Relaxed structures: InP

A uniaxial stress strained InP along [001]. Positive strain is tensile. The atoms and the rest of the lattice relaxed, so that the only stress is the imposed one.

InP (F-43m), -0.75% uniaxial strain along [001], relaxed in PBEsol (VASP):
{"group": "I-4m2", "cell": {"a": 4.168, "c": 5.835}, "sites": [["In", "2a", 0, 0, 0], ["P", "2d", 0, 0.5, 0.75]]}

InP (F-43m), -0.75% uniaxial strain along [001], relaxed in LDA (GPAW):
{"group": "I-4m2", "cell": {"a": 4.126, "c": 5.775}, "sites": [["In", "2a", 0, 0, 0], ["P", "2d", 0, 0.5, 0.75]]}

InP (F-43m), +0.75% uniaxial strain along [001], relaxed in PBEsol (VASP):
{"group": "I-4m2", "cell": {"a": 4.146, "c": 5.923}, "sites": [["In", "2a", 0, 0, 0], ["P", "2d", 0, 0.5, 0.75]]}

InP (F-43m), +0.75% uniaxial strain along [001], relaxed in LDA (GPAW):
{"group": "I-4m2", "cell": {"a": 4.104, "c": 5.863}, "sites": [["In", "2a", 0, 0, 0], ["P", "2d", 0, 0.5, 0.75]]}

InP (F-43m), +1.5% uniaxial strain along [001], relaxed in PBEsol (VASP):
{"group": "I-4m2", "cell": {"a": 4.135, "c": 5.967}, "sites": [["In", "2a", 0, 0, 0], ["P", "2d", 0, 0.5, 0.75]]}

InP (F-43m), +1.5% uniaxial strain along [001], relaxed in LDA (GPAW):
{"group": "I-4m2", "cell": {"a": 4.093, "c": 5.906}, "sites": [["In", "2a", 0, 0, 0], ["P", "2d", 0, 0.5, 0.75]]}

InP (F-43m), +1.5% uniaxial strain along [001], other dimensions held, relaxed in PBEsol (VASP):
{"group": "I-4m2", "cell": {"a": 4.157, "c": 5.967}, "sites": [["In", "2a", 0, 0, 0], ["P", "2d", 0, 0.5, 0.75]]}

InP (F-43m), +1.5% uniaxial strain along [001], other dimensions held, relaxed in LDA (GPAW):
{"group": "I-4m2", "cell": {"a": 4.115, "c": 5.906}, "sites": [["In", "2a", 0, 0, 0], ["P", "2d", 0, 0.5, 0.75]]}
